Relaxed structures: Cu2ZnSiSe3Te

One point defect at a time was put into Cu2ZnSiSe3Te: Zn-on-Si antisite; Se vacancy (site 1 of 2); Cu-on-Te antisite. The perfect cell has 32 atoms. Its lattice was held, and the atoms relaxed.

Cu2ZnSiSe3Te (Cm), relaxed in r2SCAN+D3(BJ)-ATM:
{"group": "Cm", "cell": {"a": 7.981, "b": 7.896, "c": 6.856, "beta": 124.99}, "sites": [["Cu", "4b", 0.0012, 0.2347, 0.0002], ["Se", "2a", 0.3733, 0.5, 0.7301], ["Se", "4b", 0.3656, 0.2637, 0.234], ["Si", "2a", 0.4789, 0.5, 0.4798], ["Te", "2a", 0.3625, 0, 0.749], ["Zn", "2a", 0.4962, 0, 0.4785]]}

A neutral Zn-on-Si antisite in Cu2ZnSiSe3Te (Cm), 32-atom cell, relaxed in r2SCAN:
32
Lattice="-8.0134 0 0.0069 3.9476 7.93 -5.6471 3.9476 -7.93 -5.6471" pbc="T T T"
Se 5.886 -1.878 -9.914
Se 5.886 1.878 -9.914
Zn 1.966 0 -8.566
Si 5.836 0 -8.561
Se -0.02 -4.016 -7.185
Se -0.02 4.016 -7.185
Te 3.874 -4.023 -7.076
Se 4.004 0 -7.136
Te 3.874 4.023 -7.076
Te -0.17 0 -7.018
Cu -0.055 -2.165 -5.669
Cu 3.96 -1.909 -5.672
Cu 3.96 1.909 -5.672
Cu -0.055 2.165 -5.669
Cu 3.922 -6.11 -5.619
Cu -0.037 -5.857 -5.63
Cu -0.037 5.857 -5.63
Cu 3.922 6.11 -5.619
Se 1.949 -1.967 -4.428
Se 1.949 1.967 -4.428
Se -2.06 -5.83 -4.303
Se -2.052 -2.074 -4.321
Se -2.052 2.074 -4.321
Se -2.06 5.83 -4.303
Zn 2.037 -3.895 -3.016
Zn 1.868 0 -3.005
Zn 2.037 3.895 -3.016
Si -2.114 -3.935 -2.934
Si -2.114 3.935 -2.934
Zn -1.978 0 -2.802
Se 0.01 0 -1.457
Te -4.116 0 -1.395

A neutral Zn-on-Si antisite in Cu2ZnSiSe3Te (Cm), 32-atom cell, relaxed in PBEsol:
32
Lattice="-7.9718 0 0.002 3.9237 7.894 -5.5865 3.9237 -7.894 -5.5865" pbc="T T T"
Se 5.85 -1.884 -9.828
Se 5.85 1.884 -9.828
Zn 1.951 0 -8.481
Si 5.798 0 -8.469
Se -0.041 -4 -7.089
Se -0.041 4 -7.089
Te 3.853 -4.007 -6.986
Se 3.962 0 -7.039
Te 3.853 4.007 -6.986
Te -0.167 0 -6.933
Cu -0.038 -5.831 -5.565
Cu -0.058 -2.155 -5.609
Cu -4.027 -1.9 -5.61
Cu -4.027 1.9 -5.61
Cu -0.058 2.155 -5.609
Cu -0.038 5.831 -5.565
Cu -4.068 -6.083 -5.545
Cu -4.068 6.083 -5.545
Se 1.938 -1.959 -4.393
Se 1.938 1.959 -4.393
Se -2.051 -5.818 -4.282
Se -2.043 -2.048 -4.296
Se -2.043 2.048 -4.296
Se -2.051 5.818 -4.282
Zn 2.025 -3.881 -2.98
Zn 1.858 0 -2.977
Zn 2.025 3.881 -2.98
Si -2.108 -3.919 -2.905
Si -2.108 3.919 -2.905
Zn -1.967 0 -2.782
Te -4.098 0 -1.379
Se 0.01 0 -1.433

A neutral Zn-on-Si antisite in Cu2ZnSiSe3Te (Cm), 32-atom cell, relaxed in r2SCAN+D3(BJ)-ATM:
32
Lattice="-7.9813 0 0.0033 3.9293 7.8962 -5.6181 3.9293 -7.8962 -5.6181" pbc="T T T"
Se 5.858 -1.873 -9.865
Se 5.858 1.873 -9.865
Zn 1.954 0 -8.526
Si 5.809 0 -8.517
Se -0.027 -4 -7.149
Se 3.981 0 -7.1
Se -0.027 4 -7.149
Te 3.856 -4.007 -7.038
Te -0.171 0 -6.983
Te 3.856 4.007 -7.038
Cu 3.907 -6.085 -5.586
Cu -0.038 -5.83 -5.601
Cu -0.059 -2.157 -5.642
Cu 3.945 -1.898 -5.643
Cu 3.945 1.898 -5.643
Cu -0.059 2.157 -5.642
Cu -0.038 5.83 -5.601
Cu 3.907 6.085 -5.586
Se 1.939 -1.959 -4.408
Se 1.939 1.959 -4.408
Se -2.053 -5.807 -4.284
Se -2.046 -2.061 -4.302
Se -2.046 2.061 -4.302
Se -2.053 5.807 -4.284
Zn 2.027 -3.879 -3
Zn 1.859 0 -2.991
Zn 2.027 3.879 -3
Si -2.107 -3.918 -2.92
Si -2.107 3.918 -2.92
Zn -1.972 0 -2.794
Se 0.007 0 -1.451
Te -4.102 0 -1.389

A neutral Se vacancy (site 1 of 2) in Cu2ZnSiSe3Te (Cm), 32-atom cell, relaxed in r2SCAN:
31
Lattice="-8.0134 0 0.0069 3.9476 7.93 -5.6471 3.9476 -7.93 -5.6471" pbc="T T T"
Se 5.804 -1.864 -9.96
Se 5.804 1.864 -9.96
Si 5.846 0 -8.567
Zn 2.006 0 -8.512
Se 0.006 -3.973 -7.202
Se 0.006 3.973 -7.202
Te 3.925 -4.072 -7.096
Te -0.159 0 -7.054
Se 4.045 0 -7.125
Te 3.925 4.072 -7.096
Cu -0.076 -5.863 -5.744
Cu 0.066 -2.126 -5.671
Cu -3.98 -1.934 -5.688
Cu -3.98 1.934 -5.688
Cu 0.066 2.126 -5.671
Cu -0.076 5.863 -5.744
Cu -4.073 -5.712 -5.22
Cu -4.073 5.712 -5.22
Se -1.973 -2.108 -4.366
Se 2.032 -1.84 -4.386
Se 2.032 1.84 -4.386
Se -1.973 2.108 -4.366
Se -1.966 -5.824 -4.246
Se -1.966 5.824 -4.246
Zn -2.455 0 -3.227
Zn 2.077 -3.876 -3.058
Zn 2.077 3.876 -3.058
Si -2.084 -3.917 -2.9
Si 1.431 0 -2.887
Si -2.084 3.917 -2.9
Te -4.322 0 -1.495

A neutral Se vacancy (site 1 of 2) in Cu2ZnSiSe3Te (Cm), 32-atom cell, relaxed in PBEsol:
31
Lattice="-7.9718 0 0.002 3.9237 7.894 -5.5865 3.9237 -7.894 -5.5865" pbc="T T T"
Si 5.806 0 -8.474
Zn 1.991 0 -8.417
Se -0.018 -3.953 -7.112
Se -0.018 3.953 -7.112
Te 3.911 -4.034 -7.003
Te -0.16 0 -6.963
Se 4.007 0 -7.02
Te 3.911 4.034 -7.003
Cu -0.083 -5.839 -5.697
Cu -0.083 5.839 -5.697
Cu 0.083 -2.122 -5.617
Cu -3.942 -1.912 -5.607
Cu -3.942 1.912 -5.607
Cu 0.083 2.122 -5.617
Cu -4.053 -5.676 -5.154
Cu -4.053 5.676 -5.154
Se 1.833 -6.032 -4.294
Se -1.939 -2.096 -4.339
Se 2.027 -1.827 -4.341
Se 2.027 1.827 -4.341
Se -1.939 2.096 -4.339
Se 1.833 6.032 -4.294
Se -1.953 -5.816 -4.218
Se -1.953 5.816 -4.218
Zn -2.48 0 -3.233
Zn 2.062 -3.869 -3.037
Zn 2.062 3.869 -3.037
Si -2.074 -3.906 -2.867
Si -2.074 3.906 -2.867
Si 1.381 0 -2.846
Te -4.326 0 -1.489

A neutral Se vacancy (site 1 of 2) in Cu2ZnSiSe3Te (Cm), 32-atom cell, relaxed in r2SCAN+D3(BJ)-ATM:
31
Lattice="-7.9813 0 0.0033 3.9293 7.8962 -5.6181 3.9293 -7.8962 -5.6181" pbc="T T T"
Zn 1.993 0 -8.47
Si 5.817 0 -8.523
Se -0.005 -3.951 -7.169
Se -0.005 3.951 -7.169
Te 3.906 -4.051 -7.059
Se 4.021 0 -7.085
Te 3.906 4.051 -7.059
Te -0.163 0 -7.017
Cu -0.074 -5.834 -5.718
Cu -3.968 -1.923 -5.654
Cu -3.968 1.923 -5.654
Cu -0.074 5.834 -5.718
Cu 0.062 -2.119 -5.64
Cu 0.062 2.119 -5.64
Cu -4.051 -5.72 -5.222
Cu -4.051 5.72 -5.222
Se 2.016 -1.828 -4.356
Se 2.016 1.828 -4.356
Se 1.852 -6.043 -4.302
Se -1.967 -2.098 -4.343
Se -1.967 2.098 -4.343
Se 1.852 6.043 -4.302
Se -1.957 -5.807 -4.231
Se -1.957 5.807 -4.231
Zn -2.419 0 -3.19
Zn 2.063 -3.868 -3.048
Zn 2.063 3.868 -3.048
Si -2.079 -3.906 -2.887
Si 1.411 0 -2.854
Si -2.079 3.906 -2.887
Te -4.308 0 -1.487

A neutral Cu-on-Te antisite in Cu2ZnSiSe3Te (Cm), 32-atom cell, spin-polarized, relaxed in r2SCAN:
32
Lattice="-8.0134 0 0.0069 3.9476 7.93 -5.6471 3.9476 -7.93 -5.6471" pbc="T T T"
Zn 2 0 -8.603
Si 5.839 0 -8.584
Se -0.011 -4.011 -7.215
Se 4.016 0 -7.166
Se -0.011 4.011 -7.215
Te 3.84 -3.947 -7.072
Te -0.148 0 -7.068
Te 3.84 3.947 -7.072
Cu -4.023 -6.072 -5.671
Cu 0.039 -5.833 -5.679
Cu -0.102 -2.134 -5.662
Cu -0.102 2.134 -5.662
Cu 0.039 5.833 -5.679
Cu -4.023 6.072 -5.671
Cu -4.074 -1.867 -5.607
Cu -4.074 1.867 -5.607
Se -2.014 -5.86 -4.38
Se -2.014 5.86 -4.38
Se 1.984 -6.074 -4.343
Se -2.078 -2.037 -4.266
Se 1.913 -1.835 -4.321
Se 1.913 1.835 -4.321
Se -2.078 2.037 -4.266
Se 1.984 6.074 -4.343
Si -2.09 -3.951 -2.981
Zn 2 -3.921 -2.999
Zn 2 3.921 -2.999
Si -2.09 3.951 -2.981
Si 1.961 0 -2.813
Zn -2.169 0 -2.596
Se 0.03 0 -1.51
Cu -4.247 0 -1.416

A neutral Cu-on-Te antisite in Cu2ZnSiSe3Te (Cm), 32-atom cell, spin-polarized, relaxed in PBEsol:
32
Lattice="-7.9718 0 0.002 3.9237 7.894 -5.5865 3.9237 -7.894 -5.5865" pbc="T T T"
Zn 1.988 0 -8.519
Si 5.805 0 -8.489
Se -0.029 -3.984 -7.122
Se 3.977 0 -7.066
Se -0.029 3.984 -7.122
Te 3.824 -3.932 -6.985
Te -0.14 0 -6.978
Te 3.824 3.932 -6.985
Cu -4.001 -6.051 -5.616
Cu 0.038 -5.799 -5.616
Cu -0.104 -2.126 -5.595
Cu -4.053 -1.859 -5.555
Cu -4.053 1.859 -5.555
Cu -0.104 2.126 -5.595
Cu 0.038 5.799 -5.616
Cu -4.001 6.051 -5.616
Se -2.001 -5.849 -4.363
Se -2.001 5.849 -4.363
Se 1.979 -6.035 -4.317
Se 1.903 -1.832 -4.292
Se 1.903 1.832 -4.292
Se 1.979 6.035 -4.317
Se -2.073 -2.01 -4.237
Se -2.073 2.01 -4.237
Si -2.081 -3.937 -2.953
Zn 1.989 -3.906 -2.974
Si -2.081 3.937 -2.953
Zn 1.989 3.906 -2.974
Si -6.014 0 -2.77
Zn -2.18 0 -2.575
Se 0.008 0 -1.489
Cu -4.235 0 -1.363

A neutral Cu-on-Te antisite in Cu2ZnSiSe3Te (Cm), 32-atom cell, spin-polarized, relaxed in r2SCAN+D3(BJ)-ATM:
32
Lattice="-7.9813 0 0.0033 3.9293 7.8962 -5.6181 3.9293 -7.8962 -5.6181" pbc="T T T"
Zn 1.991 0 -8.565
Si 5.816 0 -8.538
Se -0.017 -3.994 -7.18
Se -0.017 3.994 -7.18
Se 3.996 0 -7.128
Te 3.824 -3.929 -7.034
Te -0.145 0 -7.033
Te 3.824 3.929 -7.034
Cu 0.045 -5.819 -5.661
Cu 0.045 5.819 -5.661
Cu -4.003 -6.047 -5.643
Cu -0.108 -2.129 -5.634
Cu -4.059 -1.856 -5.579
Cu -4.059 1.856 -5.579
Cu -0.108 2.129 -5.634
Cu -4.003 6.047 -5.643
Se -2 -5.838 -4.366
Se -2 5.838 -4.366
Se 1.979 -6.046 -4.322
Se 1.9 -1.829 -4.303
Se 1.9 1.829 -4.303
Se 1.979 6.046 -4.322
Se -2.073 -2.019 -4.242
Se -2.073 2.019 -4.242
Si -2.081 -3.935 -2.967
Zn 1.991 -3.906 -2.986
Si -2.081 3.935 -2.967
Zn 1.991 3.906 -2.986
Si 1.943 0 -2.801
Zn -2.178 0 -2.574
Se 0.019 0 -1.503
Cu -4.25 0 -1.4
